Relaxed structures: V4MoIr5

Films of V4MoIr5 with (110) faces were cut to different thicknesses. Each has the bulk's composition, and bare surfaces. The in-plane lattice was held at the bulk's, and all atoms relaxed.

The (110) surface of V4MoIr5 (P4/mmm), 3.9 Å film, relaxed in r2SCAN:
20
Lattice="18.4511 0 0 0 3.8753 0 0 0 14.9258" pbc="T T F"
V 3.735 1.938 6.351
V 14.717 1.938 6.351
Ir 2.228 0 6.567
Ir 5.283 0 6.553
Ir 9.226 0 6.596
Ir 13.168 0 6.553
Ir 16.224 0 6.567
Mo 0 1.938 6.723
V 7.336 1.938 6.67
V 11.115 1.938 6.67
Mo 0 0 8.203
V 7.336 0 8.256
V 11.115 0 8.256
Ir 9.226 1.938 8.329
Ir 2.228 1.938 8.359
Ir 5.283 1.938 8.373
Ir 13.168 1.938 8.373
Ir 16.224 1.938 8.359
V 3.735 0 8.574
V 14.717 0 8.574

The (110) surface of V4MoIr5 (P4/mmm), 3.9 Å film, relaxed in PBEsol:
20
Lattice="18.4156 0 0 0 3.8517 0 0 0 14.9258" pbc="T T F"
V 3.714 1.926 6.356
V 14.701 1.926 6.356
Ir 2.195 0 6.576
Ir 5.278 0 6.564
Ir 9.208 0 6.614
Ir 13.138 0 6.564
Ir 16.22 0 6.576
Mo 0 1.926 6.715
V 7.302 1.926 6.671
V 11.113 1.926 6.671
Mo 0 0 8.211
V 7.302 0 8.255
V 11.113 0 8.255
Ir 2.195 1.926 8.349
Ir 9.208 1.926 8.312
Ir 16.22 1.926 8.349
Ir 5.278 1.926 8.362
Ir 13.138 1.926 8.362
V 3.714 0 8.57
V 14.701 0 8.57

The (110) surface of V4MoIr5 (P4/mmm), 5.8 Å film, relaxed in r2SCAN:
30
Lattice="18.4511 0 0 0 3.8753 0 0 0 16.8516" pbc="T T F"
Ir 5.576 0 6.55
Ir 12.875 0 6.55
Mo 0 1.938 6.53
Ir 1.972 0 6.572
Ir 9.226 0 6.556
Ir 16.48 0 6.572
V 3.752 1.938 6.613
V 7.406 1.938 6.63
V 11.045 1.938 6.63
V 14.699 1.938 6.613
Mo 0 0 8.426
V 3.755 0 8.426
V 7.396 0 8.426
V 11.055 0 8.426
V 14.696 0 8.426
Ir 1.906 1.938 8.426
Ir 5.561 1.938 8.426
Ir 9.226 1.938 8.426
Ir 12.89 1.938 8.426
Ir 16.545 1.938 8.426
V 3.752 1.938 10.239
V 7.406 1.938 10.221
V 11.045 1.938 10.221
V 14.699 1.938 10.239
Ir 1.972 0 10.279
Ir 5.576 0 10.302
Ir 9.226 0 10.296
Ir 12.875 0 10.302
Ir 16.48 0 10.279
Mo 0 1.938 10.322

The (110) surface of V4MoIr5 (P4/mmm), 5.8 Å film, relaxed in PBEsol:
30
Lattice="18.4156 0 0 0 3.8517 0 0 0 16.8516" pbc="T T F"
Mo 0 1.926 6.54
Ir 1.957 0 6.582
Ir 5.563 0 6.565
Ir 9.208 0 6.57
Ir 12.852 0 6.565
Ir 16.459 0 6.582
V 3.746 1.926 6.611
V 7.39 1.926 6.631
V 11.026 1.926 6.631
V 14.67 1.926 6.611
Mo 0 0 8.426
V 3.747 0 8.426
V 7.383 0 8.426
V 11.033 0 8.426
V 14.669 0 8.426
Ir 1.908 1.926 8.426
Ir 5.552 1.926 8.426
Ir 9.208 1.926 8.426
Ir 12.863 1.926 8.426
Ir 16.507 1.926 8.426
V 3.746 1.926 10.24
V 7.39 1.926 10.221
V 11.026 1.926 10.221
V 14.67 1.926 10.24
Ir 1.957 0 10.269
Ir 5.563 0 10.286
Ir 9.208 0 10.282
Ir 12.852 0 10.286
Ir 16.459 0 10.269
Mo 0 1.926 10.312

The (110) surface of V4MoIr5 (P4/mmm), 7.7 Å film, relaxed in r2SCAN:
40
Lattice="18.4511 0 0 0 3.8753 0 0 0 18.7774" pbc="T T F"
Ir 5.657 0 6.543
Ir 9.226 0 6.535
Ir 12.794 0 6.543
Ir 2.113 0 6.56
Ir 16.338 0 6.56
Mo 0 1.938 6.552
V 3.709 1.938 6.606
V 7.368 1.938 6.59
V 11.083 1.938 6.59
V 14.743 1.938 6.606
Mo 0 0 8.225
V 7.424 0 8.442
V 11.027 0 8.442
Ir 1.947 1.938 8.436
Ir 5.608 1.938 8.423
Ir 9.226 1.938 8.41
Ir 12.843 1.938 8.423
Ir 16.504 1.938 8.436
V 3.777 0 8.462
V 14.674 0 8.462
Ir 1.947 0 10.341
Ir 16.504 0 10.341
V 3.777 1.938 10.316
V 7.424 1.938 10.335
V 11.027 1.938 10.335
V 14.674 1.938 10.316
Ir 5.608 0 10.355
Ir 9.226 0 10.368
Ir 12.843 0 10.355
Mo 0 1.938 10.553
Mo 0 0 12.226
V 3.709 0 12.171
V 7.368 0 12.187
V 11.083 0 12.187
V 14.743 0 12.171
Ir 2.113 1.938 12.217
Ir 5.657 1.938 12.234
Ir 9.226 1.938 12.243
Ir 12.794 1.938 12.234
Ir 16.338 1.938 12.217

The (110) surface of V4MoIr5 (P4/mmm), 7.7 Å film, relaxed in PBEsol:
40
Lattice="18.4156 0 0 0 3.8517 0 0 0 18.7774" pbc="T T F"
Ir 2.07 0 6.58
Ir 5.615 0 6.562
Ir 9.208 0 6.558
Ir 12.8 0 6.562
Ir 16.345 0 6.58
Mo 0 1.926 6.568
V 3.725 1.926 6.63
V 7.369 1.926 6.608
V 11.047 1.926 6.608
V 14.691 1.926 6.63
Mo 0 0 8.263
V 7.405 0 8.444
V 11.011 0 8.444
Ir 1.939 1.926 8.439
Ir 5.591 1.926 8.431
Ir 9.208 1.926 8.424
Ir 12.824 1.926 8.431
Ir 16.476 1.926 8.439
V 3.763 0 8.464
V 14.653 0 8.464
Ir 1.939 0 10.339
Ir 5.591 0 10.347
Ir 12.824 0 10.347
Ir 16.476 0 10.339
V 3.763 1.926 10.313
V 7.405 1.926 10.333
V 11.011 1.926 10.333
V 14.653 1.926 10.313
Ir 9.208 0 10.353
Mo 0 1.926 10.514
V 3.725 0 12.148
V 14.691 0 12.148
Mo 0 0 12.21
V 7.369 0 12.17
V 11.047 0 12.17
Ir 2.07 1.926 12.197
Ir 5.615 1.926 12.215
Ir 9.208 1.926 12.219
Ir 12.8 1.926 12.215
Ir 16.345 1.926 12.197
